Computed properties of TaCo3B2 (P6/mmm)

This crystal was built from NbCo3B2 (P6/mmm) by replacing Nb by Ta.

The geometry is from r2SCAN (our DFT code, 500 eV cutoff) under symmetry constraints. Values from the hybrid HSE06 (our DFT code), PBEsol (our DFT code) and the machine-learned potential PET-OMat-S follow a separate relaxation.

Computing times, on virtual CPUs of a shared AMD EPYC server
Method | k-points | One run
r2SCAN (our DFT code) | 9×9×13 | 33 s on 1 CPU
r2SCAN (VASP) | 9×9×13 | not given
PBEsol (our DFT code) | 9×9×13 | 24 s on 1 CPU
TASK (VASP) | 9×9×13 | not given
r2SCAN (our DFT code, second run) | 9×9×13 | 45 s on 1 CPU
HSE06 (our DFT code) | 7×7×11 | 24 s on 4 CPUs
HSE12s (our DFT code) | 7×7×11 | 28 s on 4 CPUs
RPA@PBEsol (VASP) | n/a | not given
PET-OMat-S | n/a | under 1 s on 1 CPU
PBEsol+DMFT (w2dynamics) | 22×16×16 | not given
One run is the wall time to compute the 6-atom cell from scratch, at fixed geometry with those k-points, plus any analysis of its bands, orbitals and charges, which differs between methods. The RPA's time for a cell covers about twenty starts of its program, on the primitive cell and several k-meshes, which count as one run. DMFT's k-points and times are for primitive cells, which can have fewer atoms, and one run covers its bands and all the iterations of its loop.

A machine-learned potential finds that this structure, once disturbed, distorts and gains at least 36 meV per atom. The properties listed below are for a state with no moment on Co. HSE06 tends to make a metal's bands too wide and its moments too large, so a GGA is often nearer to measurement. The density of states is a broadened average over interpolated bands, and can be 20% or more from the value at the Fermi level itself.

Property | Method and value
Formation energy (eV/atom) | r2SCAN gives −0.339, HSE06 gives −0.145, PBEsol gives −0.495, PET-OMat-S gives −0.417
Volume per atom (Å³) | r2SCAN gives 9.65, HSE06 gives 9.54, PBEsol gives 9.59, PET-OMat-S gives 9.86
Bulk modulus (GPa) | PBEsol gives 306, PET-OMat-S gives 275
Density of states at E_F (states/eV per atom) | r2SCAN gives 0.45, HSE06 gives 0.30, PBEsol gives 0.49
Shear modulus (GPa) | PBEsol gives 177, PET-OMat-S gives 162
Debye temperature from elasticity (K) | PBEsol gives 627, PET-OMat-S gives 601
Highest phonon at Γ (cm⁻¹) | HSE06 gives 743, PBEsol gives 748, PET-OMat-S gives 747

It has no band gap in r2SCAN, and the states at the Fermi level are mainly Co d. It has none in HSE06 or HSE12s either. Dynamical mean-field theory (PBEsol+DMFT in w2dynamics; U = 7.3 eV and J = 0.88 eV on Co d) describes the paramagnet at 600 K. Such results depend on U and J. The paramagnet is a Fermi liquid. It has a mass enhancement of 1.2 and no large unscreened d moment.

At 0 K, PBEsol finds no imaginary vibration at the zone centre, though PET-OMat-S finds it unstable, with imaginary vibration in a supercell of 48 atoms (down to 170i cm⁻¹). The RPA's numerical error is about 5 meV per atom in a crystal with a clear gap and 15 in one without, or at times three times that, so it doesn't resolve smaller differences. Its formation energies count from magnetic elements whose own energies can be 0.1 to 0.2 eV per atom off. In RPA@PBEsol (VASP), at the r2SCAN geometry and so with some strain energy, this crystal's formation energy from the elements is −0.319 eV/atom.

The crystal is hexagonal, P6/mmm (No. 191), with a = 4.773 Å, c = 2.936 Å. Its sites are B 2c (1/3, 2/3, 0); Co 3g (0, 1/2, 1/2); Ta 1a (0, 0, 0).